Relaxed structures: HgTe

In HgTe, a fraction x of the Hg atoms was replaced by Be. Every composition used one cell of 8 atoms with 4 of these sites, and the atoms and the lattice relaxed.

BeHg3Te4 (P-43m), relaxed in PBE (Quantum ESPRESSO):
{"group": "P-43m", "cell": {"a": 6.404}, "sites": [["Be", "1a", 0, 0, 0], ["Hg", "3c", 0, 0.5, 0.5], ["Te", "4e", 0.2251, 0.2251, 0.2251]]}

Be3HgTe4 (P-43m), relaxed in PBEsol (VASP):
{"group": "P-43m", "cell": {"a": 5.846}, "sites": [["Be", "3d", 0, 0, 0.5], ["Hg", "1b", 0.5, 0.5, 0.5], ["Te", "4e", 0.2302, 0.2302, 0.7698]]}

Be3HgTe4 (P-43m), relaxed in PBE (Quantum ESPRESSO):
{"group": "P-43m", "cell": {"a": 5.922}, "sites": [["Be", "3d", 0, 0, 0.5], ["Hg", "1b", 0.5, 0.5, 0.5], ["Te", "4e", 0.2295, 0.2295, 0.7705]]}
